Crystal record: V2S3Te (Imm2)

V2S3Te was modelled from Mo2S3Te (Imm2; itself made from MoS2 by substitution) by replacing Mo by V.

PBE+D3(BJ): plane-wave DFT (VASP), gave the structure
r2SCAN+rVV10: meta-GGA DFT (VASP), at the PBE+D3(BJ) geometry

Computing times, on virtual CPUs of a shared server
Method | k-points | One run
PBE+D3(BJ) (VASP) | 9×9×9 | 11 min on 16 CPUs
r2SCAN+rVV10 (VASP) | 9×9×9 | 32 min on 12 CPUs
One run is the wall time to compute the 12-atom cell from scratch, at fixed geometry with those k-points, plus any analysis of its bands, orbitals and charges, which differs between methods.

The density of states is a broadened average over interpolated bands, and can be 20% or more from the value at the Fermi level itself. The formation energy's elemental references include the S8 molecule. The spins were started parallel, and another order may lie lower.

The crystal is orthorhombic (Imm2). Its primitive cell in extended XYZ format, in Å:
12
Lattice="-3.1329 0 0 0 -5.6017 0 1.5665 2.8009 12.3751" pbc="T T T"
S -1.566 0.93 4.72
S 0 -3.733 1.518
S -1.566 0.916 7.65
S -1.566 -0.933 10.857
S 0 -1.885 4.725
S 0 -1.871 7.656
V -1.566 -4.55 0
V 0 -3.735 6.189
V 0 -2.027 0
V -1.566 -0.934 6.186
Te -1.566 -0.892 1.88
Te 0 1.909 10.495

Property | PBE+D3(BJ) | r2SCAN+rVV10
Formation energy (eV/atom) | −0.805 | n/a
Spin moment per atom (μB) | 0.10 | 0.33
Volume per atom (Å³) | 18.10 | n/a
Density of states within 0.4 eV of E_F (states/eV per atom) | 0.67 | 0.36

It has no band gap in PBE+D3(BJ), and the states at the Fermi level are mainly V d.